Relaxed structures: TiNb2TaC4

Biaxial strain was applied to TiNb2TaC4 in the (010) plane. Positive strain is tensile. Indices refer to the conventional cell of the ordered crystal (P2/m). On the hexagonal axes of the simpler crystal in which Ti and Ta aren't told apart, (010) is of the type {11-20}. The atoms and the rest of the lattice relaxed, so that the only stress is the imposed one.

TiNb2TaC4 (P2/m), -0.8% biaxial strain in the (010) plane, relaxed in r2SCAN (VASP):
{"group": "P2/m", "cell": {"a": 5.392, "b": 3.158, "c": 5.401, "beta": 109.35}, "sites": [["C", "2m", 0.2506, 0, 0.7454], ["C", "2n", 0.2532, 0.5, 0.255], ["Nb", "1a", 0, 0, 0], ["Nb", "1e", 0.5, 0.5, 0], ["Ta", "1f", 0, 0.5, 0.5], ["Ti", "1g", 0.5, 0, 0.5]]}

TiNb2TaC4 (P2/m), -0.8% biaxial strain in the (010) plane, relaxed in PBE (GPAW):
{"group": "P2/m", "cell": {"a": 5.395, "b": 3.16, "c": 5.403, "beta": 109.37}, "sites": [["C", "2m", 0.2512, 0, 0.7463], ["C", "2n", 0.2533, 0.5, 0.2543], ["Nb", "1a", 0, 0, 0], ["Nb", "1e", 0.5, 0.5, 0], ["Ta", "1f", 0, 0.5, 0.5], ["Ti", "1g", 0.5, 0, 0.5]]}

TiNb2TaC4 (P2/m), +0.8% biaxial strain in the (010) plane, relaxed in r2SCAN (VASP):
{"group": "P2/m", "cell": {"a": 5.478, "b": 3.129, "c": 5.488, "beta": 109.35}, "sites": [["C", "2m", 0.2499, 0, 0.7456], ["C", "2n", 0.2531, 0.5, 0.2553], ["Nb", "1a", 0, 0, 0], ["Nb", "1e", 0.5, 0.5, 0], ["Ta", "1f", 0, 0.5, 0.5], ["Ti", "1g", 0.5, 0, 0.5]]}

TiNb2TaC4 (P2/m), +0.8% biaxial strain in the (010) plane, relaxed in PBE (GPAW):
{"group": "P2/m", "cell": {"a": 5.482, "b": 3.131, "c": 5.49, "beta": 109.37}, "sites": [["C", "2m", 0.2505, 0, 0.7465], ["C", "2n", 0.2531, 0.5, 0.2546], ["Nb", "1a", 0, 0, 0], ["Nb", "1e", 0.5, 0.5, 0], ["Ta", "1f", 0, 0.5, 0.5], ["Ti", "1g", 0.5, 0, 0.5]]}

TiNb2TaC4 (P2/m), +1.6% biaxial strain in the (010) plane, relaxed in r2SCAN (VASP):
{"group": "P2/m", "cell": {"a": 5.522, "b": 3.116, "c": 5.532, "beta": 109.35}, "sites": [["C", "2m", 0.2496, 0, 0.7456], ["C", "2n", 0.253, 0.5, 0.2554], ["Nb", "1a", 0, 0, 0], ["Nb", "1e", 0.5, 0.5, 0], ["Ta", "1f", 0, 0.5, 0.5], ["Ti", "1g", 0.5, 0, 0.5]]}

TiNb2TaC4 (P2/m), +1.6% biaxial strain in the (010) plane, relaxed in PBE (GPAW):
{"group": "P2/m", "cell": {"a": 5.525, "b": 3.117, "c": 5.534, "beta": 109.37}, "sites": [["C", "2m", 0.2502, 0, 0.7467], ["C", "2n", 0.253, 0.5, 0.2547], ["Nb", "1a", 0, 0, 0], ["Nb", "1e", 0.5, 0.5, 0], ["Ta", "1f", 0, 0.5, 0.5], ["Ti", "1g", 0.5, 0, 0.5]]}

TiNb2TaC4 (P2/m), +1.6% biaxial strain in the (010) plane, other dimensions held, relaxed in r2SCAN (VASP):
{"group": "P2/m", "cell": {"a": 5.522, "b": 3.143, "c": 5.532, "beta": 109.35}, "sites": [["C", "2m", 0.2495, 0, 0.7456], ["C", "2n", 0.2526, 0.5, 0.2551], ["Nb", "1a", 0, 0, 0], ["Nb", "1e", 0.5, 0.5, 0], ["Ta", "1f", 0, 0.5, 0.5], ["Ti", "1g", 0.5, 0, 0.5]]}

TiNb2TaC4 (P2/m), +1.6% biaxial strain in the (010) plane, other dimensions held, relaxed in PBE (GPAW):
{"group": "P2/m", "cell": {"a": 5.525, "b": 3.145, "c": 5.534, "beta": 109.37}, "sites": [["C", "2m", 0.2501, 0, 0.7466], ["C", "2n", 0.2526, 0.5, 0.2543], ["Nb", "1a", 0, 0, 0], ["Nb", "1e", 0.5, 0.5, 0], ["Ta", "1f", 0, 0.5, 0.5], ["Ti", "1g", 0.5, 0, 0.5]]}
